Relaxed structures: MnPt2Se6

In MnPt2Se6, the spins of the Mn atoms were started parallel, alternating in sign from one plane of Mn to the next, or absent. Indices refer to the conventional cell of the ordered crystal (C2/m). On the hexagonal axes of the simpler crystal in which Mn and Pt aren't told apart, (010) is of the type {11-20}. The atoms, the lattice and the sizes of the moments relaxed in each state.

MnPt2Se6 (C2/m), spins ferromagnetic, relaxed in rev-vdW-DF2 (VASP):
{"group": "C2/m", "cell": {"a": 15.594, "b": 3.671, "c": 7.073, "beta": 101.31}, "sites": [["Mn", "2a", 0, 0, 0], ["Pt", "4i", 0.1647, 0.5, 0.3307], ["Se", "4i", 0.0011, 0.5, 0.7605], ["Se", "4i", 0.1616, 0, 0.0842], ["Se", "4i", 0.1706, 0, 0.5767]]}

MnPt2Se6 (C2/m), spins alternating (001) planes, relaxed in r2SCAN+rVV10 (VASP):
{"group": "C2/m", "cell": {"a": 15.697, "b": 3.659, "c": 7.198, "beta": 102.42}, "sites": [["Mn", "2a", 0, 0, 0], ["Pt", "4i", 0.1654, 0.5, 0.3315], ["Se", "4i", 0.0011, 0.5, 0.2374], ["Se", "4i", 0.1622, 0, 0.0912], ["Se", "4i", 0.1715, 0, 0.5714]]}

MnPt2Se6 (C2/m), spins alternating (001) planes, relaxed in rev-vdW-DF2 (VASP):
{"group": "C2/m", "cell": {"a": 15.584, "b": 3.665, "c": 7.133, "beta": 101.5}, "sites": [["Mn", "2a", 0, 0, 0], ["Pt", "4i", 0.1649, 0.5, 0.3307], ["Se", "4i", 0.0011, 0.5, 0.7629], ["Se", "4i", 0.1617, 0, 0.0858], ["Se", "4i", 0.1703, 0, 0.5748]]}

MnPt2Se6 (C2/m), spins alternating (010) planes, relaxed in r2SCAN+rVV10 (VASP):
{"group": "C2/m", "cell": {"a": 15.646, "b": 3.663, "c": 7.186, "beta": 102.22}, "sites": [["Mn", "2a", 0, 0, 0], ["Pt", "4i", 0.1654, 0.5, 0.3315], ["Se", "4i", 0.0006, 0.5, 0.2375], ["Se", "4i", 0.1628, 0, 0.0914], ["Se", "4i", 0.1712, 0, 0.5715]]}

MnPt2Se6 (C2/m), spins alternating (010) planes, relaxed in rev-vdW-DF2 (VASP):
{"group": "C2/m", "cell": {"a": 15.544, "b": 3.671, "c": 7.087, "beta": 101.21}, "sites": [["Mn", "2a", 0, 0, 0], ["Pt", "4i", 0.1647, 0.5, 0.3305], ["Se", "4i", 0.0015, 0.5, 0.762], ["Se", "4i", 0.1621, 0, 0.0846], ["Se", "4i", 0.1701, 0, 0.5758]]}

MnPt2Se6 (started in C2/m), spins alternating (110) planes, relaxed in r2SCAN+rVV10 (VASP):
{"group": "P-1", "cell": {"a": 3.663, "b": 7.169, "c": 7.995, "alpha": 101.55, "beta": 103.18, "gamma": 90.09}, "sites": [["Mn", "1a", 0, 0, 0], ["Pt", "2i", 0.3348, 0.6688, 0.6693], ["Se", "2i", 0.1626, 0.0913, 0.3271], ["Se", "2i", 0.1711, 0.5715, 0.3411], ["Se", "2i", 0.4994, 0.7622, 0.9999]]}

MnPt2Se6 (started in C2/m), spins alternating (110) planes, relaxed in rev-vdW-DF2 (VASP):
{"group": "P-1", "cell": {"a": 3.677, "b": 7.094, "c": 7.936, "alpha": 100.7, "beta": 103.29, "gamma": 90.09}, "sites": [["Mn", "1a", 0, 0, 0], ["Pt", "2i", 0.3349, 0.6698, 0.6704], ["Se", "2i", 0.1627, 0.0858, 0.3266], ["Se", "2i", 0.1703, 0.5744, 0.3386], ["Se", "2i", 0.4987, 0.2363, 0.9953]]}

MnPt2Se6 (C2/m), no spin, relaxed in r2SCAN+rVV10 (VASP):
{"group": "C2/m", "cell": {"a": 15.427, "b": 3.627, "c": 6.953, "beta": 100.47}, "sites": [["Mn", "2a", 0, 0, 0], ["Pt", "4i", 0.165, 0.5, 0.3314], ["Se", "4i", 0, 0.5, 0.2337], ["Se", "4i", 0.1586, 0, 0.0818], ["Se", "4i", 0.1698, 0, 0.5807]]}

MnPt2Se6 (C2/m), no spin, relaxed in rev-vdW-DF2 (VASP):
{"group": "C2/m", "cell": {"a": 15.436, "b": 3.641, "c": 6.92, "beta": 99.89}, "sites": [["Mn", "2a", 0, 0, 0], ["Pt", "4i", 0.1648, 0.5, 0.3308], ["Se", "4i", 0.001, 0.5, 0.7647], ["Se", "4i", 0.1584, 0, 0.0775], ["Se", "4i", 0.1694, 0, 0.5836]]}
